Trigonal CsRb2NiF6 from first principles

The starting structure is that of CsRb2CoF6 (Fm-3m), with Co replaced by Ni.

VASP relaxed the atoms and the lattice in PBE+U, with PBE PAW potentials (F, Ni_pv, Rb_sv, Cs_sv), a 520 eV cutoff, Gaussian smearing of 0.05 eV, U = 6.2 eV on Ni d and 4×4×4 k-points along the computed cell's own vectors. r2SCAN was run once at that geometry, with no U, from the same starting spins. The spins are collinear and spin–orbit coupling is left out, so no moment has an orbital part. An atom's moment is the part within a sphere round it, so the atoms' moments needn't add up to the cell's. In a test, such moments on V to Ni lay typically 0.2 to 0.4 μB from measured ordered moments. In a test, a search of spin orders like the one below ended with antiparallel spins for three in four known antiferromagnets, and with parallel ones for seven in eight ferromagnets.

Computing times, on virtual CPUs of a shared server
Method | k-points | Work | Runs | Total CPU time
PBE+U (VASP) | 4×4×4 | 1 cell of 10 atoms, relaxed | 56 | 37 h
r2SCAN (VASP) | 4×4×4 | 1 cell of 10 atoms, fixed geometry | 1 | 54 min
A total includes any relaxation, mostly from another method's geometry, and further runs for band edges, spin states, other properties or references, whose cells and meshes can differ.

The PBE+U formation energy is against the pure elements, each relaxed by the same method but with no U on Ni. It includes the fitted corrections of Wang et al. (2021) that the Materials Project uses: −0.462 eV for each F and −2.541 eV for each Ni. In a test on known compounds, such values lay typically 0.05 eV per atom from measured enthalpies, and over 0.18 in one case of ten. It doesn't show whether the crystal is stable against other compounds.

The crystal is trigonal (R-3). Its 10-atom cell in fractional coordinates:
a, b, c = 6.446, 6.757, 6.757 Å; α, β, γ = 60°, 58.39°, 58.39°
F 0.2149 0.1762 0.7124
F 0.2149 0.7134 0.895
F 0.7782 0.8264 0.2882
F 0.2149 0.8959 0.1753
F 0.7782 0.1067 0.8254
F 0.7782 0.2892 0.1057
Ni 0.9966 0.0013 0.0003
Rb 0.2877 0.2376 0.2366
Rb 0.7054 0.765 0.7641
Cs 0.4966 0.5013 0.5003

Spin moments in μB, in the same order of atoms:
PBE+U: 0.10 0.10 0.10 0.10 0.10 0.10 2.33 0.00 0.00 0.01
r2SCAN: −0.01 0.01 −0.01 −0.01 −0.01 0.01 1.01 0.00 0.00 0.00

Property | Method and value
Net spin moment of the 10-atom cell | PBE+U gives 3.00 μB, r2SCAN gives 1.00 μB
Formation energy | PBE+U gives −2.623 eV/atom
Volume | PBE+U gives 20.29 Å³ per atom

In PBE+U the state given has parallel spins, and a gap at the computed k-points. Its spins started with sizes of 1 μB on Ni. The crystal was first relaxed from a start with parallel spins, and two other patterns of signs were then tried at that geometry. The first state was taken further. The nearest other had antiparallel spins that cancel, and lay within 1 meV per atom of Ni of it, above or below. So small a difference leaves the true order open. While the symmetry was kept, the lowest of these states had partly filled d levels and no gap. So it was relaxed again with no symmetry, which lets the d orbitals fill otherwise. That lowered it by 63 meV per atom, and gave the structure and values here. The orders weren't compared again. Any distortions of under 0.02 Å were then averaged out. The crystal started in the space group Fm-3m and ended in R-3. That change may belong to this one state at 0 K, and need not be seen in a sample. r2SCAN reached another spin state than PBE+U did.